Relaxed structures: TaTiC2

In TaTiC2 at 5 GPa, every Ti atom was replaced by V, Cr or Hf. Each began in the structure of TaTiC2, and the atoms and the lattice relaxed at 5 GPa within its symmetry.

TaVC2 (P4/mmm), at 5 GPa, relaxed in PBEsol (VASP):
{"group": "P4/mmm", "cell": {"a": 3.039, "c": 4.278}, "sites": [["C", "1b", 0, 0, 0.5], ["C", "1c", 0.5, 0.5, 0], ["Ta", "1d", 0.5, 0.5, 0.5], ["V", "1a", 0, 0, 0]]}

TaCrC2 (P4/mmm), at 5 GPa, spin-polarized, relaxed in PBEsol (VASP):
{"group": "P4/mmm", "cell": {"a": 3.036, "c": 4.267}, "sites": [["C", "1b", 0, 0, 0.5], ["C", "1c", 0.5, 0.5, 0], ["Cr", "1a", 0, 0, 0], ["Ta", "1d", 0.5, 0.5, 0.5]]}

TaHfC2 (P4/mmm), at 5 GPa, relaxed in PBEsol (VASP):
{"group": "P4/mmm", "cell": {"a": 3.181, "c": 4.477}, "sites": [["C", "1b", 0, 0, 0.5], ["C", "1c", 0.5, 0.5, 0], ["Hf", "1a", 0, 0, 0], ["Ta", "1d", 0.5, 0.5, 0.5]]}
